Relaxed structures: Li2FeNi3O8

A uniaxial stress strained Li2FeNi3O8 along [0001]. Positive strain is tensile. Indices refer to the conventional cell of the ordered crystal (R-3m). On the cubic axes of the simpler crystal in which Fe and Ni aren't told apart, [0001] is of the type <111>. The atoms and the rest of the lattice relaxed, so that the only stress is the imposed one.

Li2FeNi3O8 (R-3m), unstable to distortion according to a learned potential, relaxed in PBEsol (VASP) (doubtful):
{"group": "R-3m", "cell": {"a": 5.664, "c": 13.781}, "sites": [["Fe", "3b", 0, 0, 0.5], ["Li", "6c", 0, 0, 0.1224], ["Ni", "9e", 0, 0.5, 0], ["O", "6c", 0, 0, 0.2622], ["O", "18h", 0.0404, 0.5202, 0.255]]}

Li2FeNi3O8 (R-3m), -1.5% uniaxial strain along [0001], relaxed in PBEsol (VASP) (doubtful):
{"group": "R-3m", "cell": {"a": 5.688, "c": 13.572}, "sites": [["Fe", "3b", 0, 0, 0.5], ["Li", "6c", 0, 0, 0.1206], ["Ni", "9e", 0, 0.5, 0], ["O", "6c", 0, 0, 0.2613], ["O", "18h", 0.0403, 0.5202, 0.2551]]}

Li2FeNi3O8 (R-3m), +1.5% uniaxial strain along [0001], relaxed in PBEsol (VASP) (doubtful):
{"group": "R-3m", "cell": {"a": 5.641, "c": 13.986}, "sites": [["Fe", "3b", 0, 0, 0.5], ["Li", "6c", 0, 0, 0.124], ["Ni", "9e", 0, 0.5, 0], ["O", "6c", 0, 0, 0.2631], ["O", "18h", 0.0405, 0.5202, 0.2549]]}

Li2FeNi3O8 (R-3m), +3% uniaxial strain along [0001], relaxed in PBEsol (VASP) (doubtful):
{"group": "R-3m", "cell": {"a": 5.618, "c": 14.192}, "sites": [["Fe", "3b", 0, 0, 0.5], ["Li", "6c", 0, 0, 0.1255], ["Ni", "9e", 0, 0.5, 0], ["O", "6c", 0, 0, 0.264], ["O", "18h", 0.0405, 0.5203, 0.2549]]}

Li2FeNi3O8 (R-3m), +3% uniaxial strain along [0001], other dimensions held, relaxed in PBEsol (VASP) (doubtful):
{"group": "R-3m", "cell": {"a": 5.664, "c": 14.192}, "sites": [["Fe", "3b", 0, 0, 0.5], ["Li", "6c", 0, 0, 0.1249], ["Ni", "9e", 0, 0.5, 0], ["O", "6c", 0, 0, 0.2643], ["O", "18h", 0.0422, 0.5211, 0.255]]}
